Relaxed structures: PbCd5Se6

In PbCd5Se6, one Se atom in 24 (site 2 of 4) was replaced by S, As or Sb. All runs used one cell of 48 atoms, in which the atoms and the lattice relaxed.

PbCd5Se6 (R3), relaxed in r2SCAN:
{"group": "R3", "cell": {"a": 7.722, "c": 21.16}, "sites": [["Cd", "3a", 0, 0, 0.3338], ["Cd", "3a", 0, 0, 0.9923], ["Cd", "9b", 0.002, 0.6592, 0.8341], ["Pb", "3a", 0, 0, 0.6778], ["Se", "3a", 0, 0, 0.2086], ["Se", "3a", 0, 0, 0.5403], ["Se", "3a", 0, 0, 0.866], ["Se", "9b", 0.0043, 0.6309, 0.7091]]}

S substituting for Se (site 2 of 4) in PbCd5Se6 (R3), 1 in 24, relaxed in r2SCAN:
{"group": "R3", "cell": {"a": 15.405, "c": 21.157}, "sites": [["Cd", "3a", 0, 0, 0.0102], ["Cd", "3a", 0, 0, 0.6665], ["Cd", "9b", 0.0013, 0.1653, 0.1636], ["Cd", "9b", 0.0017, 0.6716, 0.1655], ["Cd", "9b", 0.0017, 0.5, 0.0079], ["Cd", "9b", 0.0048, 0.1666, 0.833], ["Cd", "9b", 0.1675, 0.8321, 0.9986], ["Cd", "9b", 0.1695, 0.497, 0.1674], ["Pb", "3a", 0, 0, 0.3262], ["Pb", "9b", 0.1672, 0.8324, 0.6558], ["S", "3a", 0, 0, 0.1319], ["Se", "3a", 0, 0, 0.4637], ["Se", "3a", 0, 0, 0.7917], ["Se", "9b", 0.0001, 0.4994, 0.1341], ["Se", "9b", 0.0014, 0.5003, 0.7906], ["Se", "9b", 0.0024, 0.1846, 0.2886], ["Se", "9b", 0.0033, 0.6874, 0.2905], ["Se", "9b", 0.0197, 0.1646, 0.958], ["Se", "9b", 0.1675, 0.8322, 0.7931], ["Se", "9b", 0.1695, 0.0194, 0.6255]]}

S substituting for Se (site 2 of 4) in PbCd5Se6 (R3), 1 in 24, relaxed in PBEsol:
{"group": "R3", "cell": {"a": 15.237, "c": 21.095}, "sites": [["Cd", "3a", 0, 0, 0.0104], ["Cd", "3a", 0, 0, 0.6658], ["Cd", "9b", 0.0018, 0.165, 0.1638], ["Cd", "9b", 0.002, 0.5007, 0.0077], ["Cd", "9b", 0.0023, 0.6714, 0.1655], ["Cd", "9b", 0.0037, 0.1658, 0.8331], ["Cd", "9b", 0.1673, 0.335, 0.998], ["Cd", "9b", 0.1688, 0.4963, 0.1673], ["Pb", "3a", 0, 0, 0.3283], ["Pb", "9b", 0.1669, 0.8329, 0.6582], ["S", "3a", 0, 0, 0.131], ["Se", "3a", 0, 0, 0.4654], ["Se", "3a", 0, 0, 0.7908], ["Se", "9b", 0.0003, 0.4995, 0.133], ["Se", "9b", 0.0017, 0.5004, 0.7897], ["Se", "9b", 0.0026, 0.1838, 0.2882], ["Se", "9b", 0.0029, 0.6863, 0.2898], ["Se", "9b", 0.0177, 0.1639, 0.9575], ["Se", "9b", 0.1676, 0.3352, 0.7952], ["Se", "9b", 0.17, 0.0196, 0.6247]]}

As substituting for Se (site 2 of 4) in PbCd5Se6 (R3), 1 in 24, relaxed in r2SCAN:
{"group": "R3", "cell": {"a": 15.374, "c": 21.253}, "sites": [["As", "3a", 0, 0, 0.138], ["Cd", "3a", 0, 0, 0.0167], ["Cd", "3a", 0, 0, 0.6655], ["Cd", "9b", 0.0007, 0.6715, 0.1654], ["Cd", "9b", 0.0012, 0.1648, 0.167], ["Cd", "9b", 0.0013, 0.1641, 0.8325], ["Cd", "9b", 0.0055, 0.5006, 0.6682], ["Cd", "9b", 0.1647, 0.8305, 0.3402], ["Cd", "9b", 0.166, 0.004, 0.4955], ["Pb", "3a", 0, 0, 0.3152], ["Pb", "9b", 0.0018, 0.4992, 0.326], ["Se", "3a", 0, 0, 0.4531], ["Se", "3a", 0, 0, 0.7899], ["Se", "9b", 0, 0.5011, 0.1322], ["Se", "9b", 0.0005, 0.4999, 0.7925], ["Se", "9b", 0.0013, 0.4992, 0.4619], ["Se", "9b", 0.0013, 0.1888, 0.2927], ["Se", "9b", 0.0116, 0.1599, 0.957], ["Se", "9b", 0.0158, 0.668, 0.9576], ["Se", "9b", 0.1687, 0.0201, 0.6209]]}

As substituting for Se (site 2 of 4) in PbCd5Se6 (R3), 1 in 24, relaxed in PBEsol:
{"group": "R3", "cell": {"a": 15.229, "c": 21.09}, "sites": [["As", "3a", 0, 0, 0.1399], ["Cd", "3a", 0, 0, 0.0182], ["Cd", "3a", 0, 0, 0.6652], ["Cd", "9b", 0.0008, 0.6709, 0.1655], ["Cd", "9b", 0.0009, 0.1637, 0.8327], ["Cd", "9b", 0.0013, 0.166, 0.1677], ["Cd", "9b", 0.0061, 0.5014, 0.6684], ["Cd", "9b", 0.165, 0.0036, 0.4944], ["Cd", "9b", 0.1654, 0.8299, 0.3401], ["Pb", "3a", 0, 0, 0.3118], ["Pb", "9b", 0.0016, 0.4986, 0.3267], ["Se", "3a", 0, 0, 0.4506], ["Se", "3a", 0, 0, 0.7896], ["Se", "9b", 0.0006, 0.5001, 0.7926], ["Se", "9b", 0.0012, 0.1897, 0.293], ["Se", "9b", 0.0014, 0.4992, 0.4629], ["Se", "9b", 0.0117, 0.1589, 0.9572], ["Se", "9b", 0.0148, 0.6677, 0.9575], ["Se", "9b", 0.1659, 0.8323, 0.4652], ["Se", "9b", 0.1682, 0.0193, 0.6199]]}

Sb substituting for Se (site 2 of 4) in PbCd5Se6 (R3), 1 in 24, relaxed in r2SCAN:
{"group": "R3", "cell": {"a": 15.429, "c": 21.271}, "sites": [["Cd", "3a", 0, 0, 0.0101], ["Cd", "3a", 0, 0, 0.6648], ["Cd", "9b", 0.0002, 0.6714, 0.1661], ["Cd", "9b", 0.0009, 0.1743, 0.17], ["Cd", "9b", 0.0058, 0.5019, 0.6697], ["Cd", "9b", 0.1626, 0.0021, 0.4944], ["Cd", "9b", 0.1631, 0.0004, 0.8314], ["Cd", "9b", 0.1663, 0.8295, 0.3403], ["Pb", "3a", 0, 0, 0.3092], ["Pb", "9b", 0.001, 0.4987, 0.3257], ["Sb", "3a", 0, 0, 0.1392], ["Se", "3a", 0, 0, 0.4494], ["Se", "3a", 0, 0, 0.7893], ["Se", "9b", 0.0013, 0.1907, 0.2956], ["Se", "9b", 0.0044, 0.501, 0.4616], ["Se", "9b", 0.0132, 0.1623, 0.9557], ["Se", "9b", 0.0154, 0.6674, 0.9583], ["Se", "9b", 0.1647, 0.8313, 0.4657], ["Se", "9b", 0.1674, 0.018, 0.6203], ["Se", "9b", 0.1678, 0.832, 0.127]]}

Sb substituting for Se (site 2 of 4) in PbCd5Se6 (R3), 1 in 24, relaxed in PBEsol:
{"group": "R3", "cell": {"a": 15.281, "c": 21.116}, "sites": [["Cd", "3a", 0, 0, 0.0108], ["Cd", "3a", 0, 0, 0.6646], ["Cd", "9b", 0.0002, 0.6709, 0.1663], ["Cd", "9b", 0.0009, 0.1752, 0.1705], ["Cd", "9b", 0.006, 0.5025, 0.67], ["Cd", "9b", 0.1617, 0.0019, 0.4936], ["Cd", "9b", 0.1631, 0.0006, 0.8315], ["Cd", "9b", 0.1669, 0.829, 0.3402], ["Pb", "3a", 0, 0, 0.3062], ["Pb", "9b", 0.0006, 0.4981, 0.3264], ["Sb", "3a", 0, 0, 0.1402], ["Se", "3a", 0, 0, 0.4474], ["Se", "3a", 0, 0, 0.789], ["Se", "9b", 0.0013, 0.1912, 0.2958], ["Se", "9b", 0.0042, 0.501, 0.4625], ["Se", "9b", 0.0137, 0.1619, 0.9557], ["Se", "9b", 0.0146, 0.6671, 0.9582], ["Se", "9b", 0.1649, 0.8315, 0.4654], ["Se", "9b", 0.1671, 0.0172, 0.6195], ["Se", "9b", 0.1677, 0.8319, 0.1272]]}
